Relaxed structures: Pd7In

A uniaxial stress strained Pd7In along [001]. Positive strain is tensile. The atoms and the rest of the lattice relaxed, so that the only stress is the imposed one.

Pd7In (I4/mmm), relaxed in PBEsol (VASP):
{"group": "I4/mmm", "cell": {"a": 3.917, "c": 15.704}, "sites": [["In", "2b", 0, 0, 0.5], ["Pd", "2a", 0, 0, 0], ["Pd", "4e", 0, 0, 0.2494], ["Pd", "8g", 0, 0.5, 0.1269]]}

Pd7In (I4/mmm), -1.5% uniaxial strain along [001], relaxed in r2SCAN (VASP):
{"group": "I4/mmm", "cell": {"a": 3.978, "c": 15.634}, "sites": [["In", "2b", 0, 0, 0.5], ["Pd", "2a", 0, 0, 0], ["Pd", "4e", 0, 0, 0.2494], ["Pd", "8g", 0, 0.5, 0.1263]]}

Pd7In (I4/mmm), -1.5% uniaxial strain along [001], relaxed in PBEsol (VASP):
{"group": "I4/mmm", "cell": {"a": 3.942, "c": 15.468}, "sites": [["In", "2b", 0, 0, 0.5], ["Pd", "2a", 0, 0, 0], ["Pd", "4e", 0, 0, 0.2493], ["Pd", "8g", 0, 0.5, 0.1268]]}

Pd7In (I4/mmm), -3% uniaxial strain along [001], relaxed in r2SCAN (VASP):
{"group": "I4/mmm", "cell": {"a": 4.006, "c": 15.396}, "sites": [["In", "2b", 0, 0, 0.5], ["Pd", "2a", 0, 0, 0], ["Pd", "4e", 0, 0, 0.2493], ["Pd", "8g", 0, 0.5, 0.1262]]}

Pd7In (I4/mmm), -3% uniaxial strain along [001], relaxed in PBEsol (VASP):
{"group": "I4/mmm", "cell": {"a": 3.97, "c": 15.233}, "sites": [["In", "2b", 0, 0, 0.5], ["Pd", "2a", 0, 0, 0], ["Pd", "4e", 0, 0, 0.2493], ["Pd", "8g", 0, 0.5, 0.1268]]}

Pd7In (I4/mmm), -4.5% uniaxial strain along [001], relaxed in r2SCAN (VASP):
{"group": "I4/mmm", "cell": {"a": 4.037, "c": 15.158}, "sites": [["In", "2b", 0, 0, 0.5], ["Pd", "2a", 0, 0, 0], ["Pd", "4e", 0, 0, 0.2492], ["Pd", "8g", 0, 0.5, 0.1262]]}

Pd7In (I4/mmm), -4.5% uniaxial strain along [001], relaxed in PBEsol (VASP):
{"group": "I4/mmm", "cell": {"a": 4.0, "c": 14.997}, "sites": [["In", "2b", 0, 0, 0.5], ["Pd", "2a", 0, 0, 0], ["Pd", "4e", 0, 0, 0.2492], ["Pd", "8g", 0, 0.5, 0.1267]]}

Pd7In (I4/mmm), -4.5% uniaxial strain along [001], other dimensions held, relaxed in r2SCAN (VASP):
{"group": "I4/mmm", "cell": {"a": 3.951, "c": 15.158}, "sites": [["In", "2b", 0, 0, 0.5], ["Pd", "2a", 0, 0, 0], ["Pd", "4e", 0, 0, 0.2493], ["Pd", "8g", 0, 0.5, 0.1263]]}

Pd7In (I4/mmm), -4.5% uniaxial strain along [001], other dimensions held, relaxed in PBEsol (VASP):
{"group": "I4/mmm", "cell": {"a": 3.917, "c": 14.997}, "sites": [["In", "2b", 0, 0, 0.5], ["Pd", "2a", 0, 0, 0], ["Pd", "4e", 0, 0, 0.2493], ["Pd", "8g", 0, 0.5, 0.1267]]}
